Computed properties of Cu5Au2Al (I4/mmm)

Cu5Au2Al was modelled from Cu5Zn2Al (I4/mmm) by replacing Zn by Au.

Structure relaxed by r2SCAN in a DFT program. Relaxed separately: PBEsol and the machine-learned potential MACE-MPA-0.

Computing times, on virtual CPUs of a shared AMD EPYC server
Method | k-points | One run
r2SCAN | 10×10×10 | 85 s on 1 CPU
PBEsol | 10×10×10 | 59 s on 1 CPU
r2SCAN+SOC | 10×10×10 | 2.2 min on 2 CPUs
MACE-MPA-0 | n/a | under 1 s on 1 CPU
One run is the wall time to compute the 8-atom cell from scratch, at fixed geometry with those k-points, plus any analysis of its bands, orbitals and charges, which differs between methods.

The cell's proportions changed by 41% as it relaxed. A machine-learned potential finds that this structure, once disturbed, distorts and gains at least 12 meV per atom. The density of states is a broadened average over interpolated bands, and can be 20% or more from the value at the Fermi level itself.

The crystal is tetragonal (I4/mmm). Its primitive cell in extended XYZ format, in Å:
8
Lattice="-4.3057 0 0 0 4.3057 0 2.1529 -2.1529 -5.7521" pbc="T T T"
Al -2.153 2.153 0
Cu 0 0 0
Cu -2.153 0 -4.454
Cu 0 2.153 -1.298
Cu 0 2.153 -4.454
Cu -2.153 0 -1.298
Au -2.153 2.153 -2.863
Au 0 0 -2.889

Property | r2SCAN | PBEsol | MACE-MPA-0
Formation energy (eV/atom) | −0.109 | −0.113 | −0.103
Volume per atom (Å³) | 13.33 | 13.13 | 13.82
Density of states at E_F (states/eV per atom) | 0.28 | 0.29 | n/a
Highest phonon at Γ (cm⁻¹) | n/a | 297 | 276

It has no band gap in r2SCAN.

At 0 K, r2SCAN finds almost no stiffness against one strain.